Crystal record: Ta3Co8Al (C2/m)

The starting structure is that of TaCo3 (R-3m), with 1/9 of the Co replaced by Al in one ordered arrangement.

The geometry is from PBE (VASP, 450 eV cutoff) under symmetry constraints. Single-point runs followed with SCAN (GPAW). Values from the machine-learned potential PET-OMat-S follow a separate relaxation.

Computing times, on virtual CPUs of a shared server
Method | k-points | One run
PBE (VASP) | 7×7×5 | not given
SCAN (GPAW) | 7×7×5 | 8.4 min on 8 CPUs
PET-OMat-S | n/a | under 1 s on 1 CPU
One run is the wall time to compute the 12-atom cell from scratch, at fixed geometry with those k-points, plus any analysis of its bands, orbitals and charges, which differs between methods.

The density of states is a broadened average over interpolated bands, and can be 20% or more from the value at the Fermi level itself. The properties listed below are for a state with no moment on Co. The k-mesh alone can make changes of about 3% in the density of states, so its trend here is hardly resolved.

The crystal is monoclinic (C2/m). Its primitive cell in POSCAR format:
Ta3Co8Al
1.0
4.4031 -2.6719 0.1239
4.4031 2.6719 0.1239
-2.7626 0 6.2024
Al Co Ta
1 8 3
Direct
0.5 0.5 0
0 0.5 0
0.5 0 0
0.7047 0.2378 0.673
0.71 0.71 0.6719
0.2378 0.7047 0.673
0.7622 0.2953 0.327
0.2953 0.7622 0.327
0.29 0.29 0.3281
0 0 0
0.2026 0.2026 0.6402
0.7974 0.7974 0.3598

At 0 K, PET-OMat-S finds no imaginary vibration in a supercell of 48 atoms.

Property | Method and value
Formation energy (eV/atom) | PBE gives −0.295, PET-OMat-S gives −0.285
Volume per atom (Å³) | PBE gives 12.31, PET-OMat-S gives 12.32
Bulk modulus (GPa) | PET-OMat-S gives 218
Density of states within 0.4 eV of E_F (states/eV per atom) | PBE gives 0.70, SCAN gives 0.55

It has no band gap in PBE, and the states at the Fermi level are mainly Co d.